Computed properties of Sr3SSe2 (Immm)

The starting structure is a calculated one from the Alexandria database (agm003429239).

The geometry is from PBEsol (Quantum ESPRESSO, 80 Ry cutoff) under symmetry constraints. Single-point runs followed with the hybrid HSE06 (VASP) and LDA+SOC (VASP). Values from the machine-learned potential PET-OMAD-S follow a separate relaxation.

Computing times, on virtual CPUs of a shared Intel Xeon server
Method | k-points | One run
PBEsol (Quantum ESPRESSO) | 6×6×6 | 2.4 min on 4 CPUs
LDA+SOC (VASP) | 6×6×6 | not given
r2SCAN (VASP) | 6×6×6 | not given
TM (VASP) | 6×6×6 | not given
HSE06 (VASP) | 3×3×3 | not given
DSH (VASP) | 3×3×3 | not given
HSE06+BSE (VASP) | 6×6×6 | not given
PET-OMAD-S | n/a | under 1 s on 1 CPU
One run is the wall time to compute the 6-atom cell from scratch, at fixed geometry with those k-points, plus any analysis of its bands, orbitals and charges, which differs between methods. One run of DSH (VASP) leaves out the run for its permittivity. The time of a method with +BSE in its name includes its semilocal bands and screening, but not the run whose gap it borrows.

The formation energy's elemental references include the S8 molecule.

The crystal is orthorhombic (Immm). Its primitive cell in fractional coordinates:
a, b, c = 4.32, 6.122, 7.493 Å; α, β, γ = 114.11°, 106.76°, 90°
S 0 0.5 0
Se 0.3322 0.8322 0.6644
Se 0.6678 0.1678 0.3356
Sr 0 0 0
Sr 0.6609 0.6609 0.3218
Sr 0.3391 0.3391 0.6782

Sr has 2 S at 3.00 to 3.06 and 4 Se at 3.06 to 3.10 Å.

At 0 K, PBEsol finds no imaginary vibration at the zone centre.

Band gap (eV): PBEsol gives 2.07, HSE06 gives 3.08, LDA+SOC gives 1.87
Formation energy (eV/atom): PBEsol gives −2.119, PET-OMAD-S gives −2.116
Volume per atom (Å³): PBEsol gives 28.60, PET-OMAD-S gives 28.68
Bulk modulus (GPa): PBEsol gives 48, PET-OMAD-S gives 49
Harmonic-mean hole mass (m_e): PBEsol gives 0.43
Shear modulus (GPa): PBEsol gives 31, PET-OMAD-S gives 29
Debye temperature from elasticity (K): PBEsol gives 287, PET-OMAD-S gives 278
Highest TO phonon at Γ (cm⁻¹): PBEsol gives 203, PET-OMAD-S gives 202

In PBEsol the gap is indirect; the valence edge is mainly Se p; the conduction edge is mainly Sr d. Excitons were added by the Bethe-Salpeter equation (HSE06+BSE, in VASP), on r2SCAN bands moved rigidly to the gap of HSE06. The equation's k-mesh and limited bands can put its refractive index 5% off, or 10% near the absorption edge. HSE06's gap is often 1 to 3 eV too narrow in a wide-gap crystal, and about 1 eV in a thin film, which puts the excitons too low by as much, and an index up to 15% too high. In HSE06+BSE, the mean refractive index at 589 nm is 2.47.